Relaxed structures: InGa2TeSe2

A uniaxial stress strained a sheet of InGa2TeSe2 in its plane, at right angles to a shortest lattice vector. Positive strain is tensile. The atoms and the rest of the lattice relaxed, so that the only stress is the imposed one.

A sheet of InGa2TeSe2, relaxed in r2SCAN (VASP):
12
Lattice="10.2832 -1.9768 0 0 3.9536 0 0 0 18.3245" pbc="T T F"
Se 1.055 1.977 6.516
Se 4.688 0 6.602
Se 7.97 1.977 6.659
Ga 10.261 1.977 7.609
Ga 6.876 0 7.771
In 3.411 1.977 7.843
In 0.007 0 10.214
Ga 6.889 0 10.223
Ga 3.396 1.977 10.463
Se 7.905 1.977 11.345
Te 4.665 0 11.657
Te 1.148 1.977 11.838

A sheet of InGa2TeSe2, relaxed in PBEsol (VASP):
12
Lattice="10.1926 -1.9598 0 0 3.9197 0 0 0 18.3245" pbc="T T F"
Se 1.051 1.96 6.499
Se 4.646 0 6.593
Se 7.895 1.96 6.646
Ga 10.173 1.96 7.61
Ga 6.817 0 7.784
In 3.377 1.96 7.85
In 0.009 0 10.202
Ga 6.834 0 10.226
Ga 3.36 1.96 10.454
Se 7.84 1.96 11.369
Te 4.623 0 11.664
Te 1.132 1.96 11.843

A sheet of InGa2TeSe2, relaxed in WC (GPAW):
12
Lattice="10.2053 -1.9637 0 0 3.9273 0 0 0 18.3245" pbc="T T F"
Se 1.058 1.964 6.502
Se 4.64 0 6.59
Se 7.906 1.964 6.637
Ga 10.188 1.964 7.622
Ga 6.824 0 7.779
In 3.381 1.964 7.847
In 0.007 0 10.209
Ga 6.839 0 10.229
Ga 3.37 1.964 10.447
Se 7.855 1.964 11.378
Te 4.626 0 11.667
Te 1.134 1.964 11.834

A sheet of InGa2TeSe2, relaxed in LDA (CP2K):
12
Lattice="10.1205 -1.9468 0 0 3.8935 0 0 0 18.3245" pbc="T T F"
Se 1.046 1.947 6.518
Se 4.608 0 6.615
Se 7.837 1.947 6.664
Ga 10.101 1.947 7.621
Ga 6.767 0 7.794
In 3.351 1.947 7.867
In 0.01 0 10.188
Ga 6.788 0 10.212
Ga 3.339 1.947 10.447
Se 7.787 1.947 11.348
Te 4.595 0 11.646
Te 1.12 1.947 11.819

A sheet of InGa2TeSe2, +1% uniaxial strain in its plane, at right angles to a shortest lattice vector, relaxed in r2SCAN (VASP):
12
Lattice="10.3847 -1.9722 0 0 3.9443 0 0 0 18.3245" pbc="T T F"
Se 1.066 1.972 6.525
Se 4.743 0 6.606
Se 8.054 1.972 6.666
Ga 10.358 1.972 7.614
Ga 6.942 0 7.771
In 3.444 1.972 7.836
Ga 6.953 0 10.224
In 10.379 1.972 10.22
Ga 3.427 1.972 10.457
Se 7.983 1.972 11.345
Te 4.711 0 11.646
Te 1.17 1.972 11.829

A sheet of InGa2TeSe2, +1% uniaxial strain in its plane, at right angles to a shortest lattice vector, relaxed in PBEsol (VASP):
12
Lattice="10.2946 -1.9554 0 0 3.9109 0 0 0 18.3245" pbc="T T F"
Se 1.06 1.955 6.511
Se 4.703 0 6.598
Se 7.979 1.955 6.652
Ga 10.267 1.955 7.616
Ga 6.886 0 7.784
In 3.411 1.955 7.842
Ga 6.899 0 10.228
In 10.291 1.955 10.209
Ga 3.391 1.955 10.446
Se 7.919 1.955 11.37
Te 4.67 0 11.651
Te 1.155 1.955 11.833

A sheet of InGa2TeSe2, +1% uniaxial strain in its plane, at right angles to a shortest lattice vector, relaxed in LDA (CP2K):
12
Lattice="10.2219 -1.9423 0 0 3.8847 0 0 0 18.3245" pbc="T T F"
Se 1.055 1.942 6.531
Se 4.666 0 6.619
Se 7.922 1.942 6.67
Ga 10.195 1.942 7.629
Ga 6.837 0 7.795
In 3.384 1.942 7.857
Ga 6.852 0 10.214
In 10.216 1.942 10.196
Ga 3.369 1.942 10.437
Se 7.864 1.942 11.35
Te 4.64 0 11.632
Te 1.144 1.942 11.81

A sheet of InGa2TeSe2, +2% uniaxial strain in its plane, at right angles to a shortest lattice vector, relaxed in r2SCAN (VASP):
12
Lattice="10.4876 -1.968 0 0 3.936 0 0 0 18.3245" pbc="T T F"
Se 1.076 1.968 6.538
Se 4.8 0 6.61
Se 8.137 1.968 6.671
Ga 10.452 1.968 7.618
Ga 7.012 0 7.772
In 3.48 1.968 7.83
Ga 7.018 0 10.226
In 10.47 1.968 10.225
Ga 3.459 1.968 10.451
Se 8.062 1.968 11.345
Te 4.759 0 11.634
Te 1.192 1.968 11.819

A sheet of InGa2TeSe2, +2% uniaxial strain in its plane, at right angles to a shortest lattice vector, relaxed in PBEsol (VASP):
12
Lattice="10.3965 -1.9514 0 0 3.9029 0 0 0 18.3245" pbc="T T F"
Se 1.07 1.951 6.524
Se 4.758 0 6.602
Se 8.064 1.951 6.658
Ga 10.363 1.951 7.623
Ga 6.954 0 7.783
In 3.445 1.951 7.835
Ga 6.963 0 10.228
In 10.379 1.951 10.216
Ga 3.423 1.951 10.44
Se 7.996 1.951 11.369
Te 4.717 0 11.639
Te 1.178 1.951 11.823

A sheet of InGa2TeSe2, +2% uniaxial strain in its plane, at right angles to a shortest lattice vector, relaxed in LDA (CP2K):
12
Lattice="10.3231 -1.9384 0 0 3.8768 0 0 0 18.3245" pbc="T T F"
Se 1.063 1.938 6.544
Se 4.724 0 6.621
Se 8.007 1.938 6.676
Ga 10.29 1.938 7.638
Ga 6.905 0 7.795
In 3.419 1.938 7.847
Ga 6.915 0 10.216
In 10.303 1.938 10.205
Ga 3.402 1.938 10.427
Se 7.939 1.938 11.351
Te 4.686 0 11.62
Te 1.168 1.938 11.799

A sheet of InGa2TeSe2, +3% uniaxial strain in its plane, at right angles to a shortest lattice vector, relaxed in r2SCAN (VASP):
12
Lattice="10.5904 -1.9642 0 0 3.9285 0 0 0 18.3245" pbc="T T F"
Se 4.857 0 6.615
Se 1.085 1.964 6.55
Se 8.221 1.964 6.676
Ga 10.548 1.964 7.624
Ga 7.083 0 7.772
In 3.516 1.964 7.822
Ga 7.084 0 10.228
In 10.559 1.964 10.231
Ga 3.49 1.964 10.444
Se 8.14 1.964 11.346
Te 4.806 0 11.622
Te 1.214 1.964 11.808

A sheet of InGa2TeSe2, +3% uniaxial strain in its plane, at right angles to a shortest lattice vector, relaxed in PBEsol (VASP):
12
Lattice="10.4984 -1.9478 0 0 3.8956 0 0 0 18.3245" pbc="T T F"
Se 1.079 1.948 6.536
Se 4.814 0 6.607
Se 8.148 1.948 6.664
Ga 10.458 1.948 7.628
Ga 7.022 0 7.783
In 3.479 1.948 7.828
Ga 7.028 0 10.229
In 10.469 1.948 10.223
Ga 3.454 1.948 10.434
Se 8.074 1.948 11.368
Te 4.764 0 11.627
Te 1.2 1.948 11.813

A sheet of InGa2TeSe2, +3% uniaxial strain in its plane, at right angles to a shortest lattice vector, relaxed in WC (GPAW):
12
Lattice="10.5114 -1.9511 0 0 3.9022 0 0 0 18.3245" pbc="T T F"
Se 1.087 1.951 6.539
Se 4.811 0 6.603
Se 8.161 1.951 6.656
Ga 10.474 1.951 7.641
Ga 7.031 0 7.78
In 3.484 1.951 7.823
Ga 7.033 0 10.233
In 10.477 1.951 10.23
Ga 3.462 1.951 10.423
Se 8.089 1.951 11.378
Te 4.765 0 11.628
Te 1.202 1.951 11.804

A sheet of InGa2TeSe2, +3% uniaxial strain in its plane, at right angles to a shortest lattice vector, relaxed in LDA (CP2K):
12
Lattice="10.4243 -1.9346 0 0 3.8693 0 0 0 18.3245" pbc="T T F"
Se 4.78 0 6.625
Se 1.072 1.935 6.557
Se 8.092 1.935 6.683
Ga 10.386 1.935 7.646
Ga 6.974 0 7.795
In 3.454 1.935 7.838
Ga 6.979 0 10.217
In 10.391 1.935 10.214
Ga 3.432 1.935 10.418
Se 8.015 1.935 11.351
Te 4.73 0 11.606
Te 1.19 1.935 11.79

A sheet of InGa2TeSe2, +3% uniaxial strain in its plane, at right angles to a shortest lattice vector, other dimensions held, relaxed in r2SCAN (VASP):
12
Lattice="10.5904 -1.9766 0 0 3.9532 0 0 0 18.3245" pbc="T T F"
Se 4.855 0 6.62
Se 1.082 1.977 6.557
Se 8.22 1.977 6.682
Ga 10.548 1.977 7.626
Ga 7.084 0 7.772
In 3.518 1.977 7.82
Ga 7.086 0 10.228
In 10.561 1.977 10.234
Ga 3.495 1.977 10.442
Se 8.137 1.977 11.341
Te 4.803 0 11.617
Te 1.213 1.977 11.801

A sheet of InGa2TeSe2, +3% uniaxial strain in its plane, at right angles to a shortest lattice vector, other dimensions held, relaxed in PBEsol (VASP):
12
Lattice="10.4984 -1.9599 0 0 3.9198 0 0 0 18.3245" pbc="T T F"
Se 1.075 1.96 6.543
Se 4.811 0 6.612
Se 8.146 1.96 6.669
Ga 10.458 1.96 7.631
Ga 7.023 0 7.782
In 3.481 1.96 7.826
Ga 7.031 0 10.228
In 10.471 1.96 10.226
Ga 3.46 1.96 10.432
Se 8.071 1.96 11.362
Te 4.763 0 11.621
Te 1.201 1.96 11.806

A sheet of InGa2TeSe2, +3% uniaxial strain in its plane, at right angles to a shortest lattice vector, other dimensions held, relaxed in LDA (CP2K):
12
Lattice="10.4243 -1.9468 0 0 3.8935 0 0 0 18.3245" pbc="T T F"
Se 4.778 0 6.629
Se 1.069 1.947 6.564
Se 8.09 1.947 6.689
Ga 10.386 1.947 7.648
Ga 6.976 0 7.795
In 3.456 1.947 7.835
Ga 6.981 0 10.217
In 10.393 1.947 10.217
Ga 3.436 1.947 10.415
Se 8.012 1.947 11.347
Te 4.728 0 11.601
Te 1.19 1.947 11.783
